Trigonal MoCo5Al2 from first principles

This crystal was derived from VMn5Al2 (R-3m) by replacing Mn by Co, then replacing V by Mo.

The geometry is from r2SCAN (our DFT code, 500 eV cutoff) under symmetry constraints. Single-point runs followed with LDA (VASP). Values from the hybrid HISS (our DFT code) and the machine-learned potential MACE-MPA-0 follow a separate relaxation.

Computing times, on virtual CPUs of a shared Intel Xeon server
Method | k-points | One run
r2SCAN (our DFT code) | 11×11×11 | 4.7 min on 2 CPUs
r2SCAN (VASP) | 11×11×11 | not given
LDA (VASP) | 11×11×11 | not given
r2SCAN+rVV10 (our DFT code) | 11×11×11 | 4.3 min on 2 CPUs
HISS (our DFT code) | 9×9×9 | 1.8 min on 16 CPUs
MACE-MPA-0 | n/a | under 1 s on 1 CPU
PBEsol+DMFT (w2dynamics) | 10×10×10 | not given
One run is the wall time to compute the 8-atom cell from scratch, at fixed geometry with those k-points, plus any analysis of its bands, orbitals and charges, which differs between methods. DMFT's k-points and times are for primitive cells, which can have fewer atoms, and one run covers its bands and all the iterations of its loop.

r2SCAN tends to overstate a metal's moments. HISS tends to make a metal's bands too wide and its moments too large, so a GGA is often nearer to measurement. HISS is a doubly range-separated hybrid on PBE, with exact exchange only at middle range. The density of states is a broadened average over interpolated bands, and can be 20% or more from the value at the Fermi level itself. Bulk MoCo5Al2 was computed with one antiparallel order, which can lower its symmetry. At its relaxed geometry under PBEsol, the parallel order ends within 15 meV per magnetic atom, so the true order is left open. That test may not hold for r2SCAN, which finds much larger moments. A review of the runs doubts the spin moment per atom, volume per atom and density of states from HISS (our DFT code), as the run may have ended in a false, metastable or unconverged electronic or spin state.

The crystal is trigonal (R-3m). Its primitive cell in POSCAR format:
MoCo5Al2
1.0
0 4.0838 0
-3.5367 2.0419 0
1.1789 -2.0419 6.6602
Al Mo Co
2 1 5
Direct
0.2502 0.2502 0.7507
0.7498 0.7498 0.2493
0 0 0
0.5 0.5 0.5
0.1271 0.1271 0.3813
0.8729 0.8729 0.6187
0.3781 0.3781 0.1342
0.6219 0.6219 0.8658

Property | Method and value
Formation energy (eV/atom) | MACE-MPA-0 gives −0.203
Spin moment per atom (μB) | HISS gives 0.63, LDA gives 0.17
Volume per atom (Å³) | HISS gives 13.26, MACE-MPA-0 gives 12.01
Bulk modulus (GPa) | MACE-MPA-0 gives 216
Density of states at E_F (states/eV per atom) | HISS gives 0.38, LDA gives 1.86

r2SCAN-L in the program VASP has no result, as it failed a test of convergence. The hybrid HSE06 in our DFT code has no result, as its electronic state failed the program's own checks. Dynamical mean-field theory (PBEsol+DMFT in w2dynamics; U = 7.3 eV and J = 0.88 eV on Co d; U = 3.2 eV and J = 0.53 eV on Mo d) describes the paramagnet at 600 K. Such results depend on U and J. The paramagnet is a metal whose quasiparticles are damped, so its mass enhancement is rough. It has a mass enhancement of 3.1 and unscreened d moments of up to 1.6 μB.

At 0 K, PBEsol in our DFT code finds no imaginary vibration at the zone centre.